Orthorhombic HfCr3N4 from first principles

This crystal was derived from HfTi3N4 (Cmmm; itself made from TiN by substitution) by replacing Ti by Cr.

Method
Structure relaxed by PBEsol in the program VASP. Relaxed separately: the machine-learned potential MACE-MPA-0.

Computing times, on virtual CPUs of a shared server
Method | k-points | One run
PBEsol (VASP) | 7×7×12 | 3.9 min on 2 CPUs
MACE-MPA-0 | n/a | under 1 s on 1 CPU
One run is the wall time to compute the 8-atom cell from scratch, at fixed geometry with those k-points, plus any analysis of its bands, orbitals and charges, which differs between methods.

The density of states is a broadened average over interpolated bands, and can be 20% or more from the value at the Fermi level itself. Bulk HfCr3N4 was computed with parallel spins. At its relaxed geometry under PBEsol, one antiparallel start ends within 15 meV per magnetic atom, so the true order is left open.

Structure
The crystal is orthorhombic (Cmmm). Its primitive cell in POSCAR format:
HfCr3N4
1.0
-4.205 0 2.9416
4.205 0 2.9416
0 3.024 0
N Cr Hf
4 3 1
Direct
0.7645 0.7645 0
0.2412 0.7588 0.5
0.7588 0.2412 0.5
0.2355 0.2355 0
0 0.5 0
0 0 0.5
0.5 0 0
0.5 0.5 0.5

Stability
At 0 K, MACE-MPA-0 finds no imaginary vibration in a supercell of 64 atoms.

Properties
Property | Method and value
Formation energy (eV/atom) | PBEsol gives −0.885, MACE-MPA-0 gives −0.748
Spin moment per atom (μB) | PBEsol gives 0.96
Volume per atom (Å³) | PBEsol gives 9.35, MACE-MPA-0 gives 9.52
Bulk modulus (GPa) | MACE-MPA-0 gives 209
Density of states at E_F (states/eV per atom) | PBEsol gives 0.61

It has no band gap in PBEsol, and the states at the Fermi level are mainly Cr d. Local-orbital PBE in the program SIESTA disagrees on the density of states at E_F, giving 0.37 states/eV per atom.